Relaxed structures: Nb8V2Mo

The outermost plane of V on both faces of a (100) film of Nb8V2Mo was replaced by Ti, Ta or W. The film has 11 atoms in its cell. They relaxed, at the in-plane lattice that an earlier step gave it.

A (100) film of Nb8V2Mo, about 8 Å thick (on the ordered crystal's own axes), relaxed in PBEsol (our DFT code):
11
Lattice="4.5326 0 0 0 5.3107 0 0 0 19.9082" pbc="T T F"
V 0 3.466 6.91
Nb 2.266 4.9 7.257
Nb 0 0.954 7.867
Nb 2.266 2.444 8.48
Nb 0 3.909 9.307
Mo 2.266 0.025 9.954
Nb 0 1.452 10.601
Nb 2.266 2.918 11.428
Nb 0 4.407 12.041
Nb 2.266 0.462 12.652
V 0 1.896 12.998

A (100) film of Nb8V2Mo, about 8 Å thick (on the ordered crystal's own axes), relaxed in r2SCAN (VASP):
11
Lattice="4.5326 0 0 0 5.3107 0 0 0 19.9082" pbc="T T F"
V 0 3.452 6.843
Nb 2.266 4.89 7.192
Nb 0 0.936 7.816
Nb 2.266 2.429 8.451
Nb 0 3.904 9.291
Mo 2.266 0.025 9.954
Nb 0 1.457 10.618
Nb 2.266 2.932 11.457
Nb 0 4.426 12.093
Nb 2.266 0.471 12.716
V 0 1.909 13.065

A (100) film of Nb8V2Mo, about 8 Å thick (on the ordered crystal's own axes), with Ti for the outermost V, relaxed in PBEsol (our DFT code):
11
Lattice="4.5326 0 0 0 5.3107 0 0 0 19.0867" pbc="T T F"
Ti 0 3.394 6.293
Nb 2.266 4.926 6.829
Nb 0 0.919 7.456
Nb 2.266 2.42 8.077
Nb 0 3.892 8.886
Mo 2.266 0.025 9.543
Nb 0 1.47 10.201
Nb 2.266 2.941 11.01
Nb 0 4.443 11.631
Nb 2.266 0.436 12.257
Ti 0 1.968 12.793

A (100) film of Nb8V2Mo, about 8 Å thick (on the ordered crystal's own axes), with Ti for the outermost V, relaxed in r2SCAN (VASP):
11
Lattice="4.5326 0 0 0 5.3107 0 0 0 19.0867" pbc="T T F"
Ti 0 3.367 6.22
Nb 2.266 4.923 6.757
Nb 0 0.903 7.409
Nb 2.266 2.407 8.054
Nb 0 3.89 8.866
Mo 2.266 0.025 9.543
Nb 0 1.472 10.22
Nb 2.266 2.955 11.033
Nb 0 4.459 11.678
Nb 2.266 0.438 12.33
Ti 0 1.994 12.866

A (100) film of Nb8V2Mo, about 8 Å thick (on the ordered crystal's own axes), with Ta for the outermost V, relaxed in PBEsol (our DFT code):
11
Lattice="4.5326 0 0 0 5.3107 0 0 0 19.0867" pbc="T T F"
Ta 0 3.426 6.313
Nb 2.266 4.906 6.791
Nb 0 0.943 7.432
Nb 2.266 2.463 8.048
Nb 0 3.902 8.908
Mo 2.266 0.025 9.543
Nb 0 1.459 10.179
Nb 2.266 2.899 11.039
Nb 0 4.418 11.655
Nb 2.266 0.456 12.296
Ta 0 1.936 12.774

A (100) film of Nb8V2Mo, about 8 Å thick (on the ordered crystal's own axes), with Ta for the outermost V, relaxed in r2SCAN (VASP):
11
Lattice="4.5326 0 0 0 5.3107 0 0 0 19.0867" pbc="T T F"
Ta 0 3.402 6.247
Nb 2.266 4.895 6.723
Nb 0 0.924 7.39
Nb 2.266 2.449 8.021
Nb 0 3.896 8.888
Mo 2.266 0.025 9.543
Nb 0 1.465 10.199
Nb 2.266 2.912 11.066
Nb 0 4.437 11.697
Nb 2.266 0.466 12.364
Ta 0 1.959 12.84

A (100) film of Nb8V2Mo, about 8 Å thick (on the ordered crystal's own axes), with W for the outermost V, relaxed in PBEsol (our DFT code):
11
Lattice="4.5326 0 0 0 5.3107 0 0 0 19.0867" pbc="T T F"
W 0 3.446 6.434
Nb 2.266 4.858 6.812
Nb 0 0.948 7.41
Nb 2.266 2.428 8.052
Nb 0 3.909 8.904
Mo 2.266 0.025 9.543
Nb 0 1.452 10.183
Nb 2.266 2.933 11.035
Nb 0 4.413 11.677
Nb 2.266 0.503 12.274
W 0 1.916 12.653

A (100) film of Nb8V2Mo, about 8 Å thick (on the ordered crystal's own axes), with W for the outermost V, relaxed in r2SCAN (VASP):
11
Lattice="4.5326 0 0 0 5.3107 0 0 0 19.0867" pbc="T T F"
W 0 3.436 6.384
Nb 2.266 4.864 6.755
Nb 0 0.941 7.377
Nb 2.266 2.421 8.029
Nb 0 3.906 8.881
Mo 2.266 0.025 9.543
Nb 0 1.455 10.206
Nb 2.266 2.94 11.058
Nb 0 4.421 11.71
Nb 2.266 0.498 12.332
W 0 1.925 12.702
